Relaxed structures: CuGaSSe

In CuGaSSe, every Ga atom was replaced by Al or In. Each began in the structure of CuGaSSe, and the atoms and the lattice relaxed within its symmetry.

CuAlSSe (Cc), held on the lattice of CuGaSSe, relaxed in PBEsol (GPAW):
{"group": "Cc", "cell": {"a": 7.706, "b": 7.707, "c": 6.623, "beta": 125.22}, "sites": [["Al", "4a", 0.3656, 0.3813, 0], ["Cu", "4a", 0.3865, 0.1402, 0.5002], ["S", "4a", 0.249, 0.3781, 0.2497], ["Se", "4a", 0.2489, 0.1226, 0.7502]]}
